Computed properties of YNi4Al8 (I4/mmm)

YNi4Al8 was built from YCu4Al8 (I4/mmm) by replacing Cu by Ni.

The geometry is from PBE (Quantum ESPRESSO, 45 Ry cutoff) under symmetry constraints. Values from the machine-learned potential PET-OMat-S follow a separate relaxation.

Computing times, on virtual CPUs of a shared server
Method | k-points | One run
PBE (Quantum ESPRESSO) | 7×7×7 | 2.2 min on 8 CPUs
PET-OMat-S | n/a | under 1 s on 1 CPU
One run is the wall time to compute the 13-atom cell from scratch, at fixed geometry with those k-points, plus any analysis of its bands, orbitals and charges, which differs between methods.

The density of states is a broadened average over interpolated bands, and can be 20% or more from the value at the Fermi level itself. The properties listed below are for a state with no moment on Ni.

The crystal is tetragonal (I4/mmm). Its primitive cell in fractional coordinates:
a, b, c = 6.593, 6.593, 6.593 Å; α, β, γ = 98.61°, 98.61°, 134.48°
Al 0.6562 0 0.6562
Al 0 0.3438 0.3438
Al 0 0.6562 0.6562
Al 0.3438 0 0.3438
Al 0.7223 0.5 0.2223
Al 0.5 0.2777 0.7777
Al 0.5 0.7223 0.2223
Al 0.2777 0.5 0.7777
Ni 0 0.5 0
Ni 0.5 0.5 0.5
Ni 0 0 0.5
Ni 0.5 0 0
Y 0 0 0

At 0 K, PET-OMat-S finds no imaginary vibration at the zone centre.

Property | PBE | PET-OMat-S
Formation energy (eV/atom) | −0.589 | −0.601
Volume per atom (Å³) | 14.51 | 14.41
Bulk modulus (GPa) | n/a | 118
Density of states within 0.4 eV of E_F (states/eV per atom) | 0.36 | n/a

It has no band gap in PBE.